Computed properties of Ga2TeSe2 (Cm)

This crystal was modelled from Ga2Se3 (C2/m) by replacing 33.3% of the Se by Te in an ordered pattern.

Method
Structure relaxed by r2SCAN+D3(BJ) in our DFT code. Also run on that structure: the hybrid HSE06+D3(BJ) (VASP). Relaxed separately: rVV10 (our DFT code).

Computing times, on virtual CPUs of a shared AMD EPYC server
Method | k-points | One run
r2SCAN+D3(BJ) (our DFT code) | 7×7×3 | 2.4 min on 1 CPU
rVV10 (our DFT code) | 7×7×3 | 1.7 min on 1 CPU
r2SCAN (GPAW) | 7×7×3 | not given
HSE06+D3(BJ) (VASP) | 4×4×2 | not given
One run is the wall time to compute the 10-atom cell from scratch, at fixed geometry with those k-points, plus any analysis of its bands, orbitals and charges, which differs between methods.

A machine-learned potential finds that this structure, once disturbed, distorts and gains at least 44 meV per atom. Spin-orbit coupling is left out of the properties listed below, though the crystal holds Te.

Structure
The crystal is monoclinic (Cm). Its primitive cell in POSCAR format:
Ga2TeSe2
1.0
0 -3.8027 0
-6.8982 1.9014 0.2343
1.127 0 -10.4054
Ga Se Te
4 4 2
Direct
0.8331 0.6662 0.5938
0.1708 0.3416 0.4124
0.6747 0.3495 0.0713
0.3219 0.6438 0.935
0.8573 0.7146 0.0834
0.655 0.31 0.5803
0.5984 0.1968 0.2581
0.4003 0.8005 0.7494
0.1268 0.2536 0.9036
0.3617 0.7234 0.4127

Properties
Band gap (eV): r2SCAN+D3(BJ) gives 0.55, HSE06+D3(BJ) gives 0.95, rVV10 gives 0.08
Formation energy (eV/atom): r2SCAN+D3(BJ) gives −0.483, rVV10 gives −0.359
Volume per atom (Å³): r2SCAN+D3(BJ) gives 27.19, rVV10 gives 27.98
Harmonic-mean electron mass (m_e): r2SCAN+D3(BJ) gives 0.263

In r2SCAN+D3(BJ) the gap is nearly direct; the valence edge is mainly Te p. VdW-DF2 in the program VASP disagrees on the volume per atom, giving 31.29 Å³. The machine-learned potential PET-OMAD-S+D3(BJ) disagrees on the volume per atom, giving 24.58 Å³.

Stability
At 0 K, r2SCAN+D3(BJ) finds no imaginary vibration at the zone centre, though rVV10 finds it unstable against strain.